Relaxed structures: TaRuSb

One point defect at a time was put into TaRuSb: Sb-on-Ru antisite; Ru-on-Sb antisite; Ta interstitial. The perfect cell has 24 atoms. Its lattice was held, and the atoms relaxed.

A neutral Sb-on-Ru antisite in TaRuSb (F-43m), 24-atom cell, relaxed in r2SCAN:
{"group": "F-43m", "cell": {"a": 12.307}, "sites": [["Ru", "4c", 0.25, 0.25, 0.25], ["Ru", "24f", 0, 0, 0.253], ["Sb", "4d", 0.25, 0.25, 0.75], ["Sb", "16e", 0.1163, 0.1163, 0.8837], ["Sb", "16e", 0.126, 0.126, 0.374], ["Ta", "16e", 0.1192, 0.1192, 0.6192], ["Ta", "16e", 0.1261, 0.1261, 0.1261]]}

A neutral Sb-on-Ru antisite in TaRuSb (F-43m), 24-atom cell, relaxed in PBE:
{"group": "F-43m", "cell": {"a": 12.376}, "sites": [["Ru", "4c", 0.25, 0.25, 0.25], ["Ru", "24f", 0, 0, 0.2536], ["Sb", "4d", 0.25, 0.25, 0.75], ["Sb", "16e", 0.1156, 0.1156, 0.8844], ["Sb", "16e", 0.1263, 0.1263, 0.3737], ["Ta", "16e", 0.1188, 0.1188, 0.6188], ["Ta", "16e", 0.1261, 0.1261, 0.1261]]}

A neutral Ru-on-Sb antisite in TaRuSb (F-43m), 24-atom cell, spin-polarized, relaxed in r2SCAN:
{"group": "F-43m", "cell": {"a": 12.307}, "sites": [["Ru", "4d", 0.25, 0.25, 0.75], ["Ru", "16e", 0.1247, 0.1247, 0.1247], ["Ru", "16e", 0.1279, 0.1279, 0.6279], ["Sb", "4c", 0.25, 0.25, 0.25], ["Sb", "24f", 0, 0, 0.2506], ["Ta", "4a", 0, 0, 0], ["Ta", "4b", 0, 0, 0.5], ["Ta", "24g", 0.0011, 0.25, 0.75]]}

A neutral Ru-on-Sb antisite in TaRuSb (F-43m), 24-atom cell, spin-polarized, relaxed in PBE:
{"group": "F-43m", "cell": {"a": 12.376}, "sites": [["Ru", "4d", 0.25, 0.25, 0.75], ["Ru", "16e", 0.1246, 0.1246, 0.1246], ["Ru", "16e", 0.128, 0.128, 0.628], ["Sb", "4c", 0.25, 0.25, 0.25], ["Sb", "24f", 0, 0, 0.2508], ["Ta", "4a", 0, 0, 0], ["Ta", "4b", 0, 0, 0.5], ["Ta", "24g", 0.0013, 0.25, 0.75]]}

A neutral Ta interstitial in TaRuSb (F-43m), 24-atom cell, spin-polarized, relaxed in r2SCAN:
{"group": "F-43m", "cell": {"a": 12.307}, "sites": [["Ru", "4c", 0.25, 0.25, 0.25], ["Ru", "4d", 0.25, 0.25, 0.75], ["Ru", "24f", 0, 0, 0.2504], ["Sb", "16e", 0.1242, 0.1242, 0.3758], ["Sb", "16e", 0.1293, 0.1293, 0.8707], ["Ta", "4a", 0, 0, 0], ["Ta", "16e", 0.1238, 0.1238, 0.6238], ["Ta", "16e", 0.1284, 0.1284, 0.1284]]}

A neutral Ta interstitial in TaRuSb (F-43m), 24-atom cell, spin-polarized, relaxed in PBE:
{"group": "F-43m", "cell": {"a": 12.376}, "sites": [["Ru", "4c", 0.25, 0.25, 0.25], ["Ru", "4d", 0.25, 0.25, 0.75], ["Ru", "24f", 0, 0, 0.2503], ["Sb", "16e", 0.1242, 0.1242, 0.3758], ["Sb", "16e", 0.1295, 0.1295, 0.8705], ["Ta", "4a", 0, 0, 0], ["Ta", "16e", 0.1238, 0.1238, 0.6238], ["Ta", "16e", 0.1284, 0.1284, 0.1284]]}
